Relaxed structures: MnFeNi2

Films of MnFeNi2 with (110) faces were cut to different thicknesses. Each has the bulk's composition, and bare surfaces. The in-plane lattice was held at the bulk's, and all atoms relaxed.

MnFeNi2 (P4/mmm), spin-polarized, relaxed in PBE (VASP):
{"group": "P4/mmm", "cell": {"a": 2.627, "c": 6.867}, "sites": [["Fe", "1a", 0, 0, 0], ["Mn", "1b", 0, 0, 0.5], ["Ni", "2h", 0.5, 0.5, 0.2455]]}

The (110) surface of MnFeNi2 (P4/mmm), 3.7 Å film, spin-polarized, relaxed in PBE (VASP):
8
Lattice="6.8666 0 0 0 3.7153 0 0 0 14.8547" pbc="T T F"
Mn 3.433 1.858 6.371
Fe 0 1.858 6.536
Ni 1.706 0 6.622
Ni 5.16 0 6.622
Ni 1.706 1.858 8.233
Ni 5.16 1.858 8.233
Fe 0 0 8.319
Mn 3.433 0 8.484

The (110) surface of MnFeNi2 (P4/mmm), 5.6 Å film, spin-polarized, relaxed in PBE (VASP):
12
Lattice="6.8666 0 0 0 3.7153 0 0 0 16.7095" pbc="T T F"
Mn 3.433 1.858 6.284
Ni 1.681 0 6.602
Ni 5.186 0 6.602
Fe 0 1.858 6.663
Fe 0 0 8.355
Mn 3.433 0 8.355
Ni 1.816 1.858 8.355
Ni 5.051 1.858 8.355
Fe 0 1.858 10.047
Ni 1.681 0 10.107
Ni 5.186 0 10.107
Mn 3.433 1.858 10.425

The (110) surface of MnFeNi2 (P4/mmm), 7.4 Å film, spin-polarized, relaxed in PBE (VASP):
16
Lattice="6.8666 0 0 0 3.7153 0 0 0 18.5643" pbc="T T F"
Mn 3.433 1.858 6.225
Ni 1.619 0 6.604
Ni 5.247 0 6.604
Fe 0 1.858 6.728
Mn 3.433 0 8.242
Ni 1.821 1.858 8.352
Ni 5.046 1.858 8.352
Fe 0 0 8.457
Fe 0 1.858 10.108
Ni 1.821 0 10.212
Ni 5.046 0 10.212
Mn 3.433 1.858 10.323
Fe 0 0 11.836
Ni 1.619 1.858 11.961
Ni 5.247 1.858 11.961
Mn 3.433 0 12.339
